Relaxed structures: GaAlNP

One point defect at a time was put into strained GaAlNP: N vacancy (next to 4 Al); P vacancy (next to 1 Al and 3 Ga); Ga vacancy (next to 1 N and 3 P). The perfect cell has 32 atoms. Its lattice was held, and the atoms relaxed.

GaAlNP (P3m1), under -1% of biaxial strain in the (0001) plane (on the ordered crystal's own axes), relaxed in LDA (VASP):
{"group": "P3m1", "cell": {"a": 3.42, "c": 11.397}, "sites": [["Al", "1a", 0, 0, 0.7526], ["Al", "1c", "2/3", "1/3", 0.9563], ["Ga", "1a", 0, 0, 0.2514], ["Ga", "1c", "2/3", "1/3", 0.5413], ["N", "1a", 0, 0, 0.917], ["N", "1c", "2/3", "1/3", 0.7134], ["P", "1a", 0, 0, 0.4539], ["P", "1c", "2/3", "1/3", 0.1641]]}

A neutral N vacancy (next to 4 Al) in GaAlNP (P3m1), under -1% of biaxial strain in the (0001) plane (on the ordered crystal's own axes), 32-atom cell, spin-polarized, relaxed in LDA (VASP):
{"group": "P3m1", "cell": {"a": 6.841, "c": 11.397}, "sites": [["Al", "1a", 0, 0, 0.7723], ["Al", "1b", "1/3", "2/3", 0.956], ["Al", "3d", 0.0011, 0.5006, 0.7515], ["Al", "3d", 0.3509, 0.1755, 0.9522], ["Ga", "1a", 0, 0, 0.2506], ["Ga", "1b", "1/3", "2/3", 0.5403], ["Ga", "3d", 0.3311, 0.1655, 0.5439], ["Ga", "3d", 0.5014, 0.0027, 0.2511], ["N", "1b", "1/3", "2/3", 0.713], ["N", "3d", 0.0003, 0.5002, 0.9162], ["N", "3d", 0.3337, 0.1668, 0.716], ["P", "1a", 0, 0, 0.4526], ["P", "1b", "1/3", "2/3", 0.1647], ["P", "3d", 0.3325, 0.1662, 0.1597], ["P", "3d", 0.5012, 0.0025, 0.454]]}

A neutral P vacancy (next to 1 Al and 3 Ga) in GaAlNP (P3m1), under -1% of biaxial strain in the (0001) plane (on the ordered crystal's own axes), 32-atom cell, spin-polarized, relaxed in LDA (VASP):
{"group": "P3m1", "cell": {"a": 6.841, "c": 11.397}, "sites": [["Al", "1a", 0, 0, 0.9133], ["Al", "1c", "2/3", "1/3", 0.7547], ["Al", "3d", 0.1735, 0.347, 0.7513], ["Al", "3d", 0.5008, 0.0016, 0.9626], ["Ga", "1a", 0, 0, 0.551], ["Ga", "1c", "2/3", "1/3", 0.2423], ["Ga", "3d", 0.1385, 0.2769, 0.2497], ["Ga", "3d", 0.5017, 0.0034, 0.5389], ["N", "1a", 0, 0, 0.7284], ["N", "1c", "2/3", "1/3", 0.9197], ["N", "3d", 0.1668, 0.3337, 0.9175], ["N", "3d", 0.5002, 0.0004, 0.7131], ["P", "1c", "2/3", "1/3", 0.4481], ["P", "3d", 0.0141, 0.5071, 0.1702], ["P", "3d", 0.1646, 0.3293, 0.4561]]}

A neutral Ga vacancy (next to 1 N and 3 P) in GaAlNP (P3m1), under -1% of biaxial strain in the (0001) plane (on the ordered crystal's own axes), 32-atom cell, spin-polarized, relaxed in LDA (VASP):
{"group": "P3m1", "cell": {"a": 6.841, "c": 11.397}, "sites": [["Al", "1a", 0, 0, 0.9245], ["Al", "1c", "2/3", "1/3", 0.7484], ["Al", "3d", 0.0059, 0.503, 0.9523], ["Al", "3d", 0.1654, 0.3307, 0.7493], ["Ga", "1c", "2/3", "1/3", 0.252], ["Ga", "3d", 0.0122, 0.5061, 0.5357], ["Ga", "3d", 0.1608, 0.3215, 0.2632], ["N", "1a", 0, 0, 0.7453], ["N", "1c", "2/3", "1/3", 0.9153], ["N", "3d", 0, 0.5, 0.7084], ["N", "3d", 0.1726, 0.3453, 0.9158], ["P", "1a", 0, 0, 0.1512], ["P", "1c", "2/3", "1/3", 0.4523], ["P", "3d", 0.0086, 0.5043, 0.1662], ["P", "3d", 0.1305, 0.2609, 0.4656]]}
